Relaxed structures: CsRbTe2

Biaxial strain was applied to CsRbTe2 in the (001) plane. Positive strain is tensile. Indices refer to the conventional cell of the ordered crystal (Pmc21). The atoms and the rest of the lattice relaxed, so that the only stress is the imposed one.

CsRbTe2 (Pmc21), relaxed in HSE06 (our DFT code):
{"group": "Pmc2_1", "cell": {"a": 4.989, "b": 6.198, "c": 11.447}, "sites": [["Cs", "2a", 0, 0.4328, 0.3652], ["Rb", "2a", 0, 0.0689, 0.6353], ["Te", "2b", 0.5, 0.0942, 0.9022], ["Te", "2b", 0.5, 0.3655, 0.0973]]}

CsRbTe2 (Pmc21), relaxed in LDA (CP2K):
{"group": "Pmc2_1", "cell": {"a": 4.916, "b": 5.844, "c": 10.759}, "sites": [["Cs", "2a", 0, 0.4491, 0.3679], ["Rb", "2a", 0, 0.0926, 0.634], ["Te", "2b", 0.5, 0.0597, 0.89], ["Te", "2b", 0.5, 0.343, 0.108]]}

CsRbTe2 (Pmc21), -2% biaxial strain in the (001) plane, relaxed in HSE06 (our DFT code):
{"group": "Pmc2_1", "cell": {"a": 4.891, "b": 6.08, "c": 11.622}, "sites": [["Cs", "2a", 0, 0.4231, 0.364], ["Rb", "2a", 0, 0.079, 0.6353], ["Te", "2b", 0.5, 0.099, 0.9035], ["Te", "2b", 0.5, 0.3709, 0.0972]]}

CsRbTe2 (Pmc21), -2% biaxial strain in the (001) plane, relaxed in PBEsol (our DFT code):
{"group": "Pmc2_1", "cell": {"a": 4.836, "b": 5.829, "c": 11.234}, "sites": [["Cs", "2a", 0, 0.4254, 0.3646], ["Rb", "2a", 0, 0.0901, 0.6356], ["Te", "2b", 0.5, 0.0886, 0.8976], ["Te", "2b", 0.5, 0.3674, 0.1022]]}

CsRbTe2 (Pmc21), -2% biaxial strain in the (001) plane, relaxed in r2SCAN (our DFT code):
{"group": "Pmc2_1", "cell": {"a": 4.887, "b": 5.986, "c": 11.593}, "sites": [["Cs", "2a", 0, 0.418, 0.3634], ["Rb", "2a", 0, 0.0869, 0.6357], ["Te", "2b", 0.5, 0.0986, 0.9019], ["Te", "2b", 0.5, 0.3725, 0.0991]]}

CsRbTe2 (Pmc21), -2% biaxial strain in the (001) plane, relaxed in LDA (CP2K):
{"group": "Pmc2_1", "cell": {"a": 4.82, "b": 5.733, "c": 11.003}, "sites": [["Cs", "2a", 0, 0.4309, 0.3658], ["Rb", "2a", 0, 0.0941, 0.6353], ["Te", "2b", 0.5, 0.078, 0.8935], ["Te", "2b", 0.5, 0.3625, 0.1055]]}

CsRbTe2 (Pmc21), -1% biaxial strain in the (001) plane, relaxed in HSE06 (our DFT code):
{"group": "Pmc2_1", "cell": {"a": 4.941, "b": 6.142, "c": 11.529}, "sites": [["Cs", "2a", 0, 0.428, 0.3647], ["Rb", "2a", 0, 0.074, 0.6353], ["Te", "2b", 0.5, 0.0965, 0.9028], ["Te", "2b", 0.5, 0.3681, 0.0972]]}

CsRbTe2 (Pmc21), -1% biaxial strain in the (001) plane, relaxed in PBEsol (our DFT code):
{"group": "Pmc2_1", "cell": {"a": 4.885, "b": 5.889, "c": 11.133}, "sites": [["Cs", "2a", 0, 0.4313, 0.3654], ["Rb", "2a", 0, 0.0872, 0.6354], ["Te", "2b", 0.5, 0.0839, 0.8965], ["Te", "2b", 0.5, 0.3619, 0.1027]]}

CsRbTe2 (Pmc21), -1% biaxial strain in the (001) plane, relaxed in r2SCAN (our DFT code):
{"group": "Pmc2_1", "cell": {"a": 4.936, "b": 6.047, "c": 11.502}, "sites": [["Cs", "2a", 0, 0.4224, 0.364], ["Rb", "2a", 0, 0.0827, 0.6356], ["Te", "2b", 0.5, 0.0963, 0.9012], ["Te", "2b", 0.5, 0.37, 0.0992]]}

CsRbTe2 (Pmc21), -1% biaxial strain in the (001) plane, relaxed in LDA (CP2K):
{"group": "Pmc2_1", "cell": {"a": 4.869, "b": 5.792, "c": 10.89}, "sites": [["Cs", "2a", 0, 0.4383, 0.3667], ["Rb", "2a", 0, 0.0923, 0.6348], ["Te", "2b", 0.5, 0.0712, 0.8921], ["Te", "2b", 0.5, 0.3549, 0.1063]]}

CsRbTe2 (Pmc21), +1% biaxial strain in the (001) plane, relaxed in HSE06 (our DFT code):
{"group": "Pmc2_1", "cell": {"a": 5.041, "b": 6.266, "c": 11.346}, "sites": [["Cs", "2a", 0, 0.4382, 0.3658], ["Rb", "2a", 0, 0.0631, 0.6354], ["Te", "2b", 0.5, 0.0915, 0.9014], ["Te", "2b", 0.5, 0.3625, 0.0974]]}

CsRbTe2 (Pmc21), +1% biaxial strain in the (001) plane, relaxed in PBEsol (our DFT code):
{"group": "Pmc2_1", "cell": {"a": 4.984, "b": 6.008, "c": 10.904}, "sites": [["Cs", "2a", 0, 0.446, 0.3671], ["Rb", "2a", 0, 0.0818, 0.6347], ["Te", "2b", 0.5, 0.0703, 0.8938], ["Te", "2b", 0.5, 0.3464, 0.1044]]}

CsRbTe2 (Pmc21), +1% biaxial strain in the (001) plane, relaxed in r2SCAN (our DFT code):
{"group": "Pmc2_1", "cell": {"a": 5.036, "b": 6.169, "c": 11.318}, "sites": [["Cs", "2a", 0, 0.4319, 0.3652], ["Rb", "2a", 0, 0.0736, 0.6355], ["Te", "2b", 0.5, 0.0911, 0.8998], ["Te", "2b", 0.5, 0.3641, 0.0996]]}

CsRbTe2 (Pmc21), +1% biaxial strain in the (001) plane, relaxed in LDA (CP2K):
{"group": "Pmc2_1", "cell": {"a": 4.967, "b": 5.909, "c": 10.589}, "sites": [["Cs", "2a", 0, 0.4622, 0.3695], ["Rb", "2a", 0, 0.0924, 0.6326], ["Te", "2b", 0.5, 0.0454, 0.887], ["Te", "2b", 0.5, 0.3286, 0.111]]}

CsRbTe2 (Pmc21), +2% biaxial strain in the (001) plane, relaxed in HSE06 (our DFT code):
{"group": "Pmc2_1", "cell": {"a": 5.091, "b": 6.328, "c": 11.255}, "sites": [["Cs", "2a", 0, 0.4434, 0.3663], ["Rb", "2a", 0, 0.0576, 0.6354], ["Te", "2b", 0.5, 0.089, 0.9008], ["Te", "2b", 0.5, 0.3595, 0.0975]]}

CsRbTe2 (Pmc21), +2% biaxial strain in the (001) plane, relaxed in PBEsol (our DFT code):
{"group": "Pmc2_1", "cell": {"a": 5.033, "b": 6.067, "c": 10.769}, "sites": [["Cs", "2a", 0, 0.4545, 0.368], ["Rb", "2a", 0, 0.0797, 0.6342], ["Te", "2b", 0.5, 0.0613, 0.8919], ["Te", "2b", 0.5, 0.3361, 0.1059]]}

CsRbTe2 (Pmc21), +2% biaxial strain in the (001) plane, relaxed in r2SCAN (our DFT code):
{"group": "Pmc2_1", "cell": {"a": 5.086, "b": 6.23, "c": 11.227}, "sites": [["Cs", "2a", 0, 0.4369, 0.3657], ["Rb", "2a", 0, 0.0684, 0.6355], ["Te", "2b", 0.5, 0.0882, 0.8991], ["Te", "2b", 0.5, 0.361, 0.0997]]}

CsRbTe2 (Pmc21), +2% biaxial strain in the (001) plane, relaxed in LDA (CP2K):
{"group": "Pmc2_1", "cell": {"a": 5.017, "b": 5.967, "c": 10.435}, "sites": [["Cs", "2a", 0, 0.4736, 0.371], ["Rb", "2a", 0, 0.0907, 0.6308], ["Te", "2b", 0.5, 0.0327, 0.8839], ["Te", "2b", 0.5, 0.3177, 0.1143]]}

CsRbTe2 (Pmc21), +2% biaxial strain in the (001) plane, other dimensions held, relaxed in HSE06 (our DFT code):
{"group": "Pmc2_1", "cell": {"a": 5.091, "b": 6.328, "c": 11.439}, "sites": [["Cs", "2a", 0, 0.4421, 0.3664], ["Rb", "2a", 0, 0.0569, 0.6348], ["Te", "2b", 0.5, 0.0917, 0.9024], ["Te", "2b", 0.5, 0.3614, 0.0964]]}

CsRbTe2 (Pmc21), +2% biaxial strain in the (001) plane, other dimensions held, relaxed in PBEsol (our DFT code):
{"group": "Pmc2_1", "cell": {"a": 5.033, "b": 6.067, "c": 11.03}, "sites": [["Cs", "2a", 0, 0.4457, 0.3672], ["Rb", "2a", 0, 0.0751, 0.6347], ["Te", "2b", 0.5, 0.0745, 0.8951], ["Te", "2b", 0.5, 0.3486, 0.1029]]}

CsRbTe2 (Pmc21), +2% biaxial strain in the (001) plane, other dimensions held, relaxed in r2SCAN (our DFT code):
{"group": "Pmc2_1", "cell": {"a": 5.086, "b": 6.23, "c": 11.41}, "sites": [["Cs", "2a", 0, 0.4349, 0.3656], ["Rb", "2a", 0, 0.0683, 0.635], ["Te", "2b", 0.5, 0.0914, 0.9006], ["Te", "2b", 0.5, 0.3628, 0.0987]]}

CsRbTe2 (Pmc21), +2% biaxial strain in the (001) plane, other dimensions held, relaxed in LDA (CP2K):
{"group": "Pmc2_1", "cell": {"a": 5.017, "b": 5.967, "c": 10.742}, "sites": [["Cs", "2a", 0, 0.4574, 0.3691], ["Rb", "2a", 0, 0.0857, 0.6334], ["Te", "2b", 0.5, 0.0529, 0.8889], ["Te", "2b", 0.5, 0.3325, 0.1086]]}
